Relaxed structures: SiO2

Films of SiO2 with (001) faces were cut to different thicknesses. Each has the bulk's composition, and bare surfaces. The in-plane lattice was held at the bulk's, and all atoms relaxed.

The (001) surface of SiO2 (P41212), 5.2 Å film, relaxed in PBEsol (GPAW) (doubtful):
9
Lattice="5.0141 0 0 0 5.0141 0 0 0 17.4181" pbc="T T F"
O 3.279 1.355 6.645
Si 1.942 1.657 7.328
O 1.259 3.128 7.457
O 1.039 0.652 8.217
Si 0.892 4.122 8.709
O 4.362 3.975 9.201
O 1.887 3.755 9.961
Si 3.357 3.072 10.091
O 3.659 1.735 10.773

The (001) surface of SiO2 (P41212), 8.7 Å film, relaxed in PBEsol (GPAW):
15
Lattice="5.0141 0 0 0 5.0141 0 0 0 20.906" pbc="T T F"
O 3.254 1.129 6.517
Si 1.982 1.501 7.278
O 1.349 2.988 7.453
O 1.102 0.52 8.233
Si 0.953 3.974 8.695
O 4.425 3.767 9.173
O 1.914 3.66 9.982
Si 3.466 3.466 10.453
O 3.66 1.914 10.924
O 3.767 4.425 11.733
Si 3.974 0.953 12.212
O 0.52 1.102 12.673
O 2.988 1.349 13.453
Si 1.501 1.982 13.628
O 1.129 3.254 14.389
